Relaxed structures: Zr2Ti2BiSb

Films of Zr2Ti2BiSb with (100) faces were cut to different thicknesses. Each has the bulk's composition, and bare surfaces. The in-plane lattice was held at the bulk's, and all atoms relaxed.

The (100) surface of Zr2Ti2BiSb (I4mm), 4.0 Å film, relaxed in r2SCAN (VASP):
12
Lattice="15.7874 0 0 0 4.0141 0 0 0 14.9849" pbc="T T F"
Bi 11.035 2.007 5.431
Ti 13.104 0 6.307
Zr 8.328 2.007 6.692
Sb 15.01 2.007 6.713
Ti 4.481 0 6.974
Zr 2.385 2.007 7.21
Zr 10.279 0 7.775
Ti 12.375 2.007 8.011
Zr 0.434 0 8.293
Sb 7.116 0 8.272
Ti 5.211 2.007 8.678
Bi 3.141 0 9.554

The (100) surface of Zr2Ti2BiSb (I4mm), 4.0 Å film, relaxed in PBEsol (VASP):
12
Lattice="15.6733 0 0 0 3.9686 0 0 0 14.9849" pbc="T T F"
Bi 10.913 1.984 5.483
Ti 13.008 0 6.272
Sb 14.928 1.984 6.564
Zr 8.214 1.984 6.77
Ti 4.505 0 6.995
Zr 2.382 1.984 7.182
Zr 10.219 0 7.803
Ti 12.342 1.984 7.99
Zr 0.377 0 8.215
Sb 7.091 0 8.421
Ti 5.172 1.984 8.713
Bi 3.077 0 9.502

The (100) surface of Zr2Ti2BiSb (I4mm), 6.0 Å film, relaxed in r2SCAN (VASP):
18
Lattice="15.7874 0 0 0 4.0141 0 0 0 16.9697" pbc="T T F"
Bi 10.846 2.007 6.229
Sb 14.973 2.007 6.352
Ti 5.443 0 6.493
Zr 7.809 2.007 6.529
Ti 12.964 0 6.763
Zr 1.996 2.007 6.853
Zr 0.003 0 8.485
Bi 3.287 0 8.485
Sb 7.369 0 8.485
Zr 10.253 0 8.485
Ti 5.349 2.007 8.485
Ti 12.919 2.007 8.485
Zr 1.996 2.007 10.117
Ti 12.964 0 10.207
Zr 7.809 2.007 10.441
Ti 5.443 0 10.476
Sb 14.973 2.007 10.618
Bi 10.846 2.007 10.74

The (100) surface of Zr2Ti2BiSb (I4mm), 6.0 Å film, relaxed in PBEsol (VASP):
18
Lattice="15.6733 0 0 0 3.9686 0 0 0 16.9697" pbc="T T F"
Bi 10.77 1.984 6.239
Sb 14.865 1.984 6.372
Ti 5.397 0 6.528
Zr 7.759 1.984 6.556
Ti 12.87 0 6.805
Zr 1.991 1.984 6.85
Zr 0.013 0 8.485
Bi 3.252 0 8.485
Sb 7.309 0 8.485
Zr 10.166 0 8.485
Ti 5.304 1.984 8.485
Ti 12.831 1.984 8.485
Zr 1.991 1.984 10.12
Ti 12.87 0 10.164
Ti 5.397 0 10.442
Zr 7.759 1.984 10.414
Sb 14.865 1.984 10.598
Bi 10.77 1.984 10.731

The (100) surface of Zr2Ti2BiSb (I4mm), 7.9 Å film, relaxed in r2SCAN (VASP):
24
Lattice="15.7874 0 0 0 4.0141 0 0 0 18.9546" pbc="T T F"
Bi 10.875 2.007 6.034
Sb 15.168 2.007 6.189
Ti 13.071 0 6.426
Ti 5.13 0 6.726
Zr 2.396 2.007 6.704
Zr 7.755 2.007 6.733
Zr 10.098 0 8.182
Ti 13.036 2.007 8.222
Zr 0.035 0 8.269
Bi 3.024 0 8.736
Sb 7.166 0 8.695
Ti 5.144 2.007 8.732
Ti 13.038 0 10.222
Bi 10.918 2.007 10.218
Sb 15.06 2.007 10.26
Ti 5.143 0 10.733
Zr 7.928 2.007 10.685
Zr 2.205 2.007 10.773
Zr 15.649 0 12.222
Ti 13.024 2.007 12.228
Zr 10.29 0 12.251
Ti 5.178 2.007 12.528
Sb 7.275 0 12.765
Bi 2.981 0 12.92

The (100) surface of Zr2Ti2BiSb (I4mm), 7.9 Å film, relaxed in PBEsol (VASP):
24
Lattice="15.6733 0 0 0 3.9686 0 0 0 18.9546" pbc="T T F"
Bi 10.802 1.984 6.061
Sb 15.043 1.984 6.205
Ti 12.974 0 6.465
Zr 2.346 1.984 6.746
Ti 5.105 0 6.774
Zr 7.713 1.984 6.779
Zr 10.023 0 8.199
Ti 12.944 1.984 8.239
Zr 0.041 0 8.269
Bi 3.005 0 8.744
Sb 7.121 0 8.716
Ti 5.111 1.984 8.748
Ti 12.948 0 10.207
Bi 10.842 1.984 10.21
Sb 14.958 1.984 10.238
Ti 5.108 0 10.715
Zr 7.878 1.984 10.686
Zr 2.187 1.984 10.755
Zr 10.182 0 12.209
Zr 15.549 0 12.175
Ti 12.942 1.984 12.181
Ti 5.137 1.984 12.49
Sb 7.206 0 12.75
Bi 2.965 0 12.894
